Relaxed structures: Ti2WMoSi4

In Ti2WMoSi4, one Ti atom in 8 (next to 4 Mo, 6 Si and 2 Ti) was replaced by Sc, V or Zr. All runs used one cell of 32 atoms, in which the atoms and the lattice relaxed.

Sc substituting for Ti (next to 4 Mo, 6 Si and 2 Ti) in Ti2WMoSi4 (Pmm2), 1 in 8, relaxed in PBEsol:
{"group": "Amm2", "cell": {"a": 8.037, "b": 12.247, "c": 9.402}, "sites": [["Mo", "4d", 0, 0.1254, 0.1408], ["Mo", "4d", 0, 0.1271, 0.6312], ["Sc", "2a", 0, 0, 0.8826], ["Si", "4c", 0.2483, 0, 0.5679], ["Si", "4c", 0.2515, 0, 0.0687], ["Si", "8f", 0.2491, 0.2461, 0.0637], ["Si", "8f", 0.2502, 0.1249, 0.3153], ["Si", "8f", 0.253, 0.1277, 0.8071], ["Ti", "2a", 0, 0, 0.3869], ["Ti", "2b", 0.5, 0, 0.3875], ["Ti", "2b", 0.5, 0, 0.8849], ["Ti", "4d", 0, 0.2497, 0.8845], ["Ti", "4e", 0.5, 0.2495, 0.3861], ["W", "4e", 0.5, 0.1248, 0.1369], ["W", "4e", 0.5, 0.1259, 0.6347]]}

V substituting for Ti (next to 4 Mo, 6 Si and 2 Ti) in Ti2WMoSi4 (Pmm2), 1 in 8, relaxed in PBEsol:
{"group": "Amm2", "cell": {"a": 7.97, "b": 12.127, "c": 9.422}, "sites": [["Mo", "4d", 0, 0.1237, 0.6387], ["Mo", "4d", 0, 0.1251, 0.1345], ["Si", "4c", 0.2476, 0, 0.0634], ["Si", "4c", 0.2504, 0, 0.5619], ["Si", "8f", 0.2465, 0.122, 0.8135], ["Si", "8f", 0.2491, 0.2477, 0.565], ["Si", "8f", 0.2494, 0.1255, 0.3094], ["Ti", "2a", 0, 0, 0.3852], ["Ti", "2b", 0.5, 0, 0.3852], ["Ti", "2b", 0.5, 0, 0.8876], ["Ti", "4d", 0, 0.2496, 0.8856], ["Ti", "4e", 0.5, 0.2493, 0.8862], ["V", "2a", 0, 0, 0.8905], ["W", "4e", 0.5, 0.1244, 0.6372], ["W", "4e", 0.5, 0.1253, 0.1365]]}

Zr substituting for Ti (next to 4 Mo, 6 Si and 2 Ti) in Ti2WMoSi4 (Pmm2), 1 in 8, relaxed in PBEsol:
{"group": "Amm2", "cell": {"a": 8.032, "b": 12.255, "c": 9.453}, "sites": [["Mo", "4d", 0, 0.1258, 0.1409], ["Mo", "4d", 0, 0.127, 0.6311], ["Si", "4c", 0.2488, 0, 0.5673], ["Si", "4c", 0.2534, 0, 0.0723], ["Si", "8f", 0.2493, 0.2465, 0.0635], ["Si", "8f", 0.2505, 0.125, 0.3142], ["Si", "8f", 0.2538, 0.1296, 0.8054], ["Ti", "2a", 0, 0, 0.3868], ["Ti", "2b", 0.5, 0, 0.3872], ["Ti", "2b", 0.5, 0, 0.8855], ["Ti", "4d", 0, 0.2487, 0.3855], ["Ti", "4e", 0.5, 0.2493, 0.387], ["W", "4e", 0.5, 0.1253, 0.1372], ["W", "4e", 0.5, 0.1257, 0.6347], ["Zr", "2a", 0, 0, 0.8841]]}
